Relaxed structures: Mg3CdS4

In Mg3CdS4, every Cd atom was replaced by Zn or Pb. Each began in the structure of Mg3CdS4, and the atoms and the lattice relaxed within its symmetry.

Mg3PbS4 (Pm-3m), held on the lattice of Mg3CdS4, relaxed in PBE (VASP):
{"group": "Pm-3m", "cell": {"a": 5.309}, "sites": [["Mg", "3c", 0, 0.5, 0.5], ["Pb", "1a", 0, 0, 0], ["S", "1b", 0.5, 0.5, 0.5], ["S", "3d", 0, 0, 0.5]]}
